Monoclinic Sr2GdAu5S6 from first principles

The starting structure is that of Ba2LaAg5S6 (C2/m), with La replaced by Gd, Ag replaced by Au, and Ba replaced by Sr.

Method
VASP relaxed the atoms and the lattice in PBE+U, with PBE PAW potentials (S, Sr_sv, Gd, Au), a 520 eV cutoff, Gaussian smearing of 0.05 eV, U = 6 eV on Gd f and 6×6×2 k-points along the computed cell's own vectors. The spins are collinear and spin–orbit coupling is left out, so no moment has an orbital part. An atom's moment is the part within a sphere round it, so the atoms' moments needn't add up to the cell's. In a test, a search of spin orders like the one below ended with antiparallel spins for three in four known antiferromagnets, and with parallel ones for seven in eight ferromagnets.

Computing times, on virtual CPUs of a shared server
Method | k-points | Work | Runs | Total CPU time
PBE+U (VASP) | 6×6×2 | 1 cell of 14 atoms, relaxed | 8 | 11 h
A total includes any relaxation, mostly from another method's geometry, and further runs for band edges, spin states, other properties or references, whose cells and meshes can differ.

A machine-learned potential finds that the relaxed structure, once disturbed, distorts and gains about 72 meV per atom or more. The PBE+U formation energy is against the pure elements, each relaxed by the same method. It includes the fitted corrections of Wang et al. (2021) that the Materials Project uses: −0.503 eV for each S. In a test on known compounds, such values lay typically 0.05 eV per atom from measured enthalpies, and over 0.18 in one case of ten. It doesn't show whether the crystal is stable against other compounds.

Results
Property | Method and value
Net spin moment of the 14-atom cell | PBE+U gives 7.00 μB
Formation energy | PBE+U gives −1.075 eV/atom
Volume | PBE+U gives 22.63 Å³ per atom

In PBE+U the state given has parallel spins, and a gap at the computed k-points. Its spins started with sizes of 7 μB on Gd. The crystal was first relaxed from a start with parallel spins, and two other patterns of signs were then tried at that geometry. The first state is the one given. The nearest other had antiparallel spins that cancel, and lay within 1 meV per atom of Gd of it, above or below. So small a difference leaves the true order open. The relaxation kept the symmetry of the atoms and their starting spins. Any distortions of under 0.02 Å were then averaged out.

Structure
The crystal is monoclinic (C2/m). Its 14-atom cell in fractional coordinates:
a, b, c = 7.377, 7.377, 10.92 Å; α, β, γ = 97.33°, 97.33°, 32.55°
S 0.6068 0.6068 0.7395
S 0.8456 0.8456 0.8906
S 0.1544 0.1544 0.1094
S 0.3932 0.3932 0.2605
S 0.1306 0.1306 0.4481
S 0.8694 0.8694 0.5519
Sr 0.261 0.261 0.703
Sr 0.739 0.739 0.297
Gd 0.5 0.5 0.5
Au 0.3526 0.3526 0.0306
Au 0.6474 0.6474 0.9694
Au 0.9984 0.9984 0.731
Au 0.0016 0.0016 0.269
Au 0 0 0

Spin moments in μB, in the same order of atoms:
PBE+U: −0.01 0.00 0.00 −0.01 −0.02 −0.02 0.00 0.00 6.86 0.00 0.00 −0.01 −0.01 0.00